Relaxed structures: V2CrS4Se2

In V2CrS4Se2, one Se atom in 8 (site 2 of 2) was replaced by P or Br. All runs used one cell of 36 atoms, in which the atoms and the lattice relaxed.

V2CrS4Se2 (P3m1), spin-polarized, relaxed in r2SCAN+rVV10 (VASP):
{"group": "P3m1", "cell": {"a": 3.182, "c": 19.09}, "sites": [["Cr", "1a", 0, 0, 0.001], ["S", "1a", 0, 0, 0.2506], ["S", "1a", 0, 0, 0.4054], ["S", "1b", "1/3", "2/3", 0.5679], ["S", "1b", "1/3", "2/3", 0.7228], ["Se", "1b", "1/3", "2/3", 0.0827], ["Se", "1b", "1/3", "2/3", 0.9193], ["V", "1a", 0, 0, 0.6453], ["V", "1b", "1/3", "2/3", 0.328]]}

V2CrS4Se2 (P3m1), spin-polarized, relaxed in rev-vdW-DF2 (VASP):
{"group": "P3m1", "cell": {"a": 3.168, "c": 18.786}, "sites": [["Cr", "1a", 0, 0, 0.9987], ["S", "1a", 0, 0, 0.5933], ["S", "1a", 0, 0, 0.7511], ["S", "1b", "1/3", "2/3", 0.2757], ["S", "1b", "1/3", "2/3", 0.4336], ["Se", "1b", "1/3", "2/3", 0.0828], ["Se", "1b", "1/3", "2/3", 0.9147], ["V", "1a", 0, 0, 0.3548], ["V", "1b", "1/3", "2/3", 0.6722]]}

V2CrS4Se2 (P3m1), spin-polarized, relaxed in BEEF-vdW (VASP):
{"group": "P3m1", "cell": {"a": 3.205, "c": 20.102}, "sites": [["Cr", "1a", 0, 0, 0.9986], ["S", "1a", 0, 0, 0.2531], ["S", "1a", 0, 0, 0.401], ["S", "1b", "1/3", "2/3", 0.5748], ["S", "1b", "1/3", "2/3", 0.7228], ["Se", "1b", "1/3", "2/3", 0.0773], ["Se", "1b", "1/3", "2/3", 0.9198], ["V", "1a", 0, 0, 0.6487], ["V", "1b", "1/3", "2/3", 0.3271]]}

P substituting for Se (site 2 of 2) in V2CrS4Se2 (P3m1), 1 in 8, spin-polarized, relaxed in r2SCAN+rVV10 (VASP) (doubtful):
{"group": "P3m1", "cell": {"a": 6.392, "c": 19.058}, "sites": [["Cr", "1b", "1/3", "2/3", 0.9974], ["Cr", "3d", 0.3251, 0.1626, 0.9979], ["P", "1a", 0, 0, 0.9214], ["S", "1a", 0, 0, 0.2774], ["S", "1a", 0, 0, 0.4323], ["S", "1b", "1/3", "2/3", 0.595], ["S", "1b", "1/3", "2/3", 0.7497], ["S", "3d", 0, 0.5, 0.4323], ["S", "3d", 0, 0.5, 0.2774], ["S", "3d", 0.3325, 0.1663, 0.7497], ["S", "3d", 0.3336, 0.1668, 0.5949], ["Se", "1a", 0, 0, 0.0824], ["Se", "3d", 0.5009, 0.0018, 0.0806], ["Se", "3d", 0.5022, 0.0043, 0.915], ["V", "1a", 0, 0, 0.672], ["V", "1b", "1/3", "2/3", 0.3549], ["V", "3d", 0.3334, 0.1667, 0.3549], ["V", "3d", 0.5001, 0.0001, 0.6724]]}

P substituting for Se (site 2 of 2) in V2CrS4Se2 (P3m1), 1 in 8, spin-polarized, relaxed in rev-vdW-DF2 (VASP):
{"group": "P3m1", "cell": {"a": 6.341, "c": 18.601}, "sites": [["Cr", "1b", "1/3", "2/3", 0.9945], ["Cr", "3d", 0.3364, 0.1682, 0.9953], ["P", "1a", 0, 0, 0.9243], ["S", "1a", 0, 0, 0.2751], ["S", "1a", 0, 0, 0.4346], ["S", "1b", "1/3", "2/3", 0.5948], ["S", "1b", "1/3", "2/3", 0.7537], ["S", "3d", 0, 0.5, 0.4346], ["S", "3d", 0.3312, 0.1656, 0.7538], ["S", "3d", 0.334, 0.167, 0.5945], ["S", "3d", 0.5, 0.0001, 0.2752], ["Se", "1a", 0, 0, 0.08], ["Se", "3d", 0.0002, 0.5001, 0.9105], ["Se", "3d", 0.0018, 0.5009, 0.0809], ["V", "1a", 0, 0, 0.6733], ["V", "1b", "1/3", "2/3", 0.3551], ["V", "3d", 0.3334, 0.1667, 0.3551], ["V", "3d", 0.5001, 0.0002, 0.6742]]}

P substituting for Se (site 2 of 2) in V2CrS4Se2 (P3m1), 1 in 8, spin-polarized, relaxed in BEEF-vdW (VASP) (doubtful):
{"group": "P3m1", "cell": {"a": 6.421, "c": 19.753}, "sites": [["Cr", "1b", "1/3", "2/3", 0.9959], ["Cr", "3d", 0.3394, 0.1697, 0.9968], ["P", "1a", 0, 0, 0.9326], ["S", "1a", 0, 0, 0.2752], ["S", "1a", 0, 0, 0.4256], ["S", "1b", "1/3", "2/3", 0.6023], ["S", "1b", "1/3", "2/3", 0.7521], ["S", "3d", 0, 0.5, 0.2753], ["S", "3d", 0.3324, 0.1662, 0.7521], ["S", "3d", 0.3337, 0.1668, 0.6022], ["S", "3d", 0.5, 0, 0.4257], ["Se", "1a", 0, 0, 0.0758], ["Se", "3d", 0.0001, 0.5, 0.9159], ["Se", "3d", 0.0012, 0.5006, 0.0777], ["V", "1a", 0, 0, 0.6769], ["V", "1b", "1/3", "2/3", 0.3506], ["V", "3d", 0.3334, 0.1667, 0.3505], ["V", "3d", 0.5001, 0.0002, 0.6773]]}

Br substituting for Se (site 2 of 2) in V2CrS4Se2 (P3m1), 1 in 8, spin-polarized, relaxed in r2SCAN+rVV10 (VASP) (doubtful: the cells may be in different spin or electronic states, so their differences needn't come from the stated change):
{"group": "P3m1", "cell": {"a": 6.485, "c": 19.122}, "sites": [["Br", "1a", 0, 0, 0.9056], ["Cr", "1b", "1/3", "2/3", 0.9988], ["Cr", "3d", 0.3224, 0.1612, 0.0026], ["S", "1a", 0, 0, 0.2785], ["S", "1a", 0, 0, 0.4316], ["S", "1b", "1/3", "2/3", 0.5937], ["S", "1b", "1/3", "2/3", 0.7472], ["S", "3d", 0.0001, 0.5, 0.4316], ["S", "3d", 0.3333, 0.1667, 0.5937], ["S", "3d", 0.3338, 0.1669, 0.7469], ["S", "3d", 0.5, 0.0001, 0.2782], ["Se", "1a", 0, 0, 0.0877], ["Se", "3d", 0.501, 0.002, 0.0828], ["Se", "3d", 0.5024, 0.0049, 0.9188], ["V", "1a", 0, 0, 0.6703], ["V", "1b", "1/3", "2/3", 0.3549], ["V", "3d", 0.0001, 0.5, 0.6702], ["V", "3d", 0.3334, 0.1667, 0.355]]}

Br substituting for Se (site 2 of 2) in V2CrS4Se2 (P3m1), 1 in 8, spin-polarized, relaxed in rev-vdW-DF2 (VASP) (doubtful):
{"group": "P3m1", "cell": {"a": 6.347, "c": 18.706}, "sites": [["Br", "1a", 0, 0, 0.9111], ["Cr", "1b", "1/3", "2/3", 0.9993], ["Cr", "3d", 0.3376, 0.1688, 0.9982], ["S", "1a", 0, 0, 0.2752], ["S", "1a", 0, 0, 0.4337], ["S", "1b", "1/3", "2/3", 0.5938], ["S", "1b", "1/3", "2/3", 0.752], ["S", "3d", 0.0002, 0.5001, 0.2753], ["S", "3d", 0.3333, 0.1667, 0.5938], ["S", "3d", 0.3336, 0.1668, 0.752], ["S", "3d", 0.5, 0.0001, 0.4337], ["Se", "1a", 0, 0, 0.0822], ["Se", "3d", 0.0009, 0.5005, 0.9139], ["Se", "3d", 0.501, 0.002, 0.0834], ["V", "1a", 0, 0, 0.6725], ["V", "1b", "1/3", "2/3", 0.3549], ["V", "3d", 0.0001, 0.5001, 0.6725], ["V", "3d", 0.3333, 0.1667, 0.3548]]}

Br substituting for Se (site 2 of 2) in V2CrS4Se2 (P3m1), 1 in 8, spin-polarized, relaxed in BEEF-vdW (VASP) (doubtful):
{"group": "P3m1", "cell": {"a": 6.474, "c": 20.02}, "sites": [["Br", "1a", 0, 0, 0.9131], ["Cr", "1b", "1/3", "2/3", 0.002], ["Cr", "3d", 0.3115, 0.1557, 0.0012], ["S", "1a", 0, 0, 0.2777], ["S", "1a", 0, 0, 0.4254], ["S", "1b", "1/3", "2/3", 0.5993], ["S", "1b", "1/3", "2/3", 0.7471], ["S", "3d", 0.0001, 0.5, 0.2776], ["S", "3d", 0.3334, 0.1667, 0.5993], ["S", "3d", 0.3334, 0.1667, 0.7469], ["S", "3d", 0.5, 0, 0.4254], ["Se", "1a", 0, 0, 0.0846], ["Se", "3d", 0.5024, 0.0049, 0.9241], ["Se", "3d", 0.5039, 0.0078, 0.0788], ["V", "1a", 0, 0, 0.673], ["V", "1b", "1/3", "2/3", 0.3516], ["V", "3d", 0.0002, 0.5001, 0.673], ["V", "3d", 0.3334, 0.1667, 0.3516]]}
